Relaxed structures: RuRhZnSn

Films of RuRhZnSn with (110) faces were cut to different thicknesses. Each has the bulk's composition, and bare surfaces. The in-plane lattice was held at the bulk's, and all atoms relaxed.

RuRhZnSn (F-43m), relaxed in r2SCAN+rVV10:
{"group": "F-43m", "cell": {"a": 6.174}, "sites": [["Rh", "4b", 0, 0, 0.5], ["Ru", "4a", 0, 0, 0], ["Sn", "4d", 0.25, 0.25, 0.75], ["Zn", "4c", 0.25, 0.25, 0.25]]}

The (110) surface of RuRhZnSn (F-43m), 4.4 Å film, relaxed in r2SCAN:
8
Lattice="6.1956 0 0 0 4.3809 0 0 0 15.1819" pbc="T T F"
Sn 1.565 0 6.267
Zn 4.644 0 6.492
Rh 6.123 2.19 6.636
Ru 3.157 2.19 6.669
Ru 0.059 0 8.513
Rh 3.025 0 8.546
Zn 1.546 2.19 8.689
Sn 4.663 2.19 8.915

The (110) surface of RuRhZnSn (F-43m), 4.4 Å film, relaxed in PBEsol:
8
Lattice="6.1709 0 0 0 4.3635 0 0 0 15.1819" pbc="T T F"
Sn 1.563 0 6.238
Zn 4.621 0 6.453
Ru 3.14 2.182 6.704
Rh 6.103 2.182 6.668
Ru 0.055 0 8.478
Rh 3.018 0 8.514
Zn 1.536 2.182 8.729
Sn 4.648 2.182 8.944

The (110) surface of RuRhZnSn (F-43m), 4.4 Å film, relaxed in r2SCAN+rVV10:
8
Lattice="6.1742 0 0 0 4.3658 0 0 0 15.1819" pbc="T T F"
Sn 1.559 0 6.262
Zn 4.628 0 6.488
Rh 6.101 2.183 6.64
Ru 3.147 2.183 6.671
Ru 0.06 0 8.511
Rh 3.014 0 8.542
Zn 1.541 2.183 8.694
Sn 4.646 2.183 8.92

The (110) surface of RuRhZnSn (F-43m), 6.5 Å film, relaxed in r2SCAN:
12
Lattice="6.1956 0 0 0 4.3809 0 0 0 17.3637" pbc="T T F"
Sn 1.555 0 6.356
Zn 4.646 0 6.478
Ru 3.094 2.19 6.594
Rh 6.192 2.19 6.615
Ru 0.044 0 8.682
Rh 3.049 0 8.682
Zn 1.566 2.19 8.682
Sn 4.637 2.19 8.682
Rh 6.192 2.19 10.749
Ru 3.094 2.19 10.77
Zn 4.646 0 10.886
Sn 1.555 0 11.008

The (110) surface of RuRhZnSn (F-43m), 6.5 Å film, relaxed in PBEsol:
12
Lattice="6.1709 0 0 0 4.3635 0 0 0 17.3637" pbc="T T F"
Sn 1.548 0 6.358
Zn 4.628 0 6.476
Ru 3.081 2.182 6.605
Rh 6.169 2.182 6.624
Ru 0.048 0 8.682
Rh 3.035 0 8.682
Zn 1.557 2.182 8.682
Sn 4.62 2.182 8.682
Rh 6.169 2.182 10.74
Ru 3.081 2.182 10.759
Zn 4.628 0 10.888
Sn 1.548 0 11.005

The (110) surface of RuRhZnSn (F-43m), 6.5 Å film, relaxed in r2SCAN+rVV10:
12
Lattice="6.1742 0 0 0 4.3658 0 0 0 17.3637" pbc="T T F"
Sn 1.549 0 6.357
Zn 4.631 0 6.48
Ru 3.085 2.183 6.597
Rh 6.17 2.183 6.618
Ru 0.044 0 8.682
Rh 3.038 0 8.682
Zn 1.56 2.183 8.682
Sn 4.621 2.183 8.682
Rh 6.17 2.183 10.746
Ru 3.085 2.183 10.767
Zn 4.631 0 10.884
Sn 1.549 0 11.007

The (110) surface of RuRhZnSn (F-43m), 8.7 Å film, relaxed in r2SCAN:
16
Lattice="6.1956 0 0 0 4.3809 0 0 0 19.5456" pbc="T T F"
Sn 1.565 0 6.347
Zn 4.641 0 6.446
Ru 3.118 2.19 6.591
Rh 6.174 2.19 6.597
Ru 0.011 0 8.655
Rh 3.079 0 8.696
Zn 1.557 2.19 8.67
Sn 4.637 2.19 8.715
Sn 1.54 0 10.831
Rh 6.177 2.19 10.85
Zn 4.655 0 10.875
Ru 3.108 2.19 10.891
Rh 3.077 0 12.949
Ru 0.02 0 12.955
Zn 1.543 2.19 13.099
Sn 4.663 2.19 13.199

The (110) surface of RuRhZnSn (F-43m), 8.7 Å film, relaxed in PBEsol:
16
Lattice="6.1709 0 0 0 4.3635 0 0 0 19.5456" pbc="T T F"
Sn 1.558 0 6.347
Zn 4.623 0 6.441
Ru 3.104 2.182 6.612
Rh 6.152 2.182 6.618
Ru 0.012 0 8.65
Rh 3.067 0 8.691
Zn 1.55 2.182 8.685
Sn 4.619 2.182 8.728
Sn 1.534 0 10.818
Zn 4.635 0 10.86
Ru 3.097 2.182 10.895
Rh 6.152 2.182 10.854
Ru 0.018 0 12.934
Rh 3.066 0 12.927
Zn 1.537 2.182 13.105
Sn 4.644 2.182 13.199

The (110) surface of RuRhZnSn (F-43m), 8.7 Å film, relaxed in r2SCAN+rVV10:
16
Lattice="6.1742 0 0 0 4.3658 0 0 0 19.5456" pbc="T T F"
Sn 1.559 0 6.349
Zn 4.626 0 6.45
Ru 3.108 2.183 6.599
Rh 6.152 2.183 6.605
Ru 0.011 0 8.656
Rh 3.068 0 8.696
Zn 1.552 2.183 8.676
Sn 4.621 2.183 8.72
Sn 1.534 0 10.826
Rh 6.155 2.183 10.849
Zn 4.639 0 10.869
Ru 3.098 2.183 10.89
Ru 0.021 0 12.947
Rh 3.065 0 12.941
Zn 1.538 2.183 13.095
Sn 4.646 2.183 13.197
